Relaxed structures: TiSi

Biaxial strain was applied to TiSi in the (010) plane. Positive strain is tensile. The atoms and the rest of the lattice relaxed, so that the only stress is the imposed one.

TiSi (Cmmm), relaxed in optB86b-vdW (VASP):
{"group": "Cmmm", "cell": {"a": 3.639, "b": 4.164, "c": 3.809}, "sites": [["Si", "2d", 0, 0, 0.5], ["Ti", "2b", 0, 0.5, 0]]}

TiSi (Cmmm), -1% biaxial strain in the (010) plane, relaxed in PBEsol (GPAW):
{"group": "Cmmm", "cell": {"a": 3.59, "b": 4.174, "c": 3.756}, "sites": [["Si", "2d", 0, 0, 0.5], ["Ti", "2b", 0, 0.5, 0]]}

TiSi (Cmmm), -1% biaxial strain in the (010) plane, relaxed in optB86b-vdW (VASP):
{"group": "Cmmm", "cell": {"a": 3.602, "b": 4.233, "c": 3.771}, "sites": [["Si", "2d", 0, 0, 0.5], ["Ti", "2b", 0, 0.5, 0]]}

TiSi (Cmmm), -1% biaxial strain in the (010) plane, relaxed in PBE (CP2K):
{"group": "Cmmm", "cell": {"a": 3.597, "b": 4.308, "c": 3.773}, "sites": [["Si", "2d", 0, 0, 0.5], ["Ti", "2b", 0, 0.5, 0]]}

TiSi (Cmmm), -0.5% biaxial strain in the (010) plane, relaxed in PBEsol (GPAW):
{"group": "Cmmm", "cell": {"a": 3.608, "b": 4.143, "c": 3.775}, "sites": [["Si", "2d", 0, 0, 0.5], ["Ti", "2b", 0, 0.5, 0]]}

TiSi (Cmmm), -0.5% biaxial strain in the (010) plane, relaxed in optB86b-vdW (VASP):
{"group": "Cmmm", "cell": {"a": 3.621, "b": 4.199, "c": 3.79}, "sites": [["Si", "2d", 0, 0, 0.5], ["Ti", "2b", 0, 0.5, 0]]}

TiSi (Cmmm), -0.5% biaxial strain in the (010) plane, relaxed in PBE (CP2K):
{"group": "Cmmm", "cell": {"a": 3.615, "b": 4.279, "c": 3.792}, "sites": [["Si", "2d", 0, 0, 0.5], ["Ti", "2b", 0, 0.5, 0]]}

TiSi (Cmmm), +0.5% biaxial strain in the (010) plane, relaxed in PBEsol (GPAW):
{"group": "Cmmm", "cell": {"a": 3.644, "b": 4.089, "c": 3.813}, "sites": [["Si", "2d", 0, 0, 0.5], ["Ti", "2b", 0, 0.5, 0]]}

TiSi (Cmmm), +0.5% biaxial strain in the (010) plane, relaxed in optB86b-vdW (VASP):
{"group": "Cmmm", "cell": {"a": 3.657, "b": 4.133, "c": 3.828}, "sites": [["Si", "2d", 0, 0, 0.5], ["Ti", "2b", 0, 0.5, 0]]}

TiSi (Cmmm), +0.5% biaxial strain in the (010) plane, relaxed in PBE (CP2K):
{"group": "Cmmm", "cell": {"a": 3.651, "b": 4.216, "c": 3.83}, "sites": [["Si", "2d", 0, 0, 0.5], ["Ti", "2b", 0, 0.5, 0]]}

TiSi (Cmmm), +1% biaxial strain in the (010) plane, relaxed in PBEsol (GPAW):
{"group": "Cmmm", "cell": {"a": 3.662, "b": 4.061, "c": 3.832}, "sites": [["Si", "2d", 0, 0, 0.5], ["Ti", "2b", 0, 0.5, 0]]}

TiSi (Cmmm), +1% biaxial strain in the (010) plane, relaxed in optB86b-vdW (VASP):
{"group": "Cmmm", "cell": {"a": 3.675, "b": 4.104, "c": 3.847}, "sites": [["Si", "2d", 0, 0, 0.5], ["Ti", "2b", 0, 0.5, 0]]}

TiSi (Cmmm), +1% biaxial strain in the (010) plane, relaxed in r2SCAN (VASP):
{"group": "Cmmm", "cell": {"a": 3.687, "b": 4.087, "c": 3.847}, "sites": [["Si", "2d", 0, 0, 0.5], ["Ti", "2b", 0, 0.5, 0]]}

TiSi (Cmmm), +1% biaxial strain in the (010) plane, relaxed in PBE (CP2K):
{"group": "Cmmm", "cell": {"a": 3.67, "b": 4.182, "c": 3.849}, "sites": [["Si", "2d", 0, 0, 0.5], ["Ti", "2b", 0, 0.5, 0]]}

TiSi (Cmmm), +1% biaxial strain in the (010) plane, other dimensions held, relaxed in PBEsol (GPAW):
{"group": "Cmmm", "cell": {"a": 3.662, "b": 4.115, "c": 3.832}, "sites": [["Si", "2d", 0, 0, 0.5], ["Ti", "2b", 0, 0.5, 0]]}

TiSi (Cmmm), +1% biaxial strain in the (010) plane, other dimensions held, relaxed in optB86b-vdW (VASP):
{"group": "Cmmm", "cell": {"a": 3.675, "b": 4.164, "c": 3.847}, "sites": [["Si", "2d", 0, 0, 0.5], ["Ti", "2b", 0, 0.5, 0]]}

TiSi (Cmmm), +1% biaxial strain in the (010) plane, other dimensions held, relaxed in PBE (CP2K):
{"group": "Cmmm", "cell": {"a": 3.67, "b": 4.247, "c": 3.849}, "sites": [["Si", "2d", 0, 0, 0.5], ["Ti", "2b", 0, 0.5, 0]]}
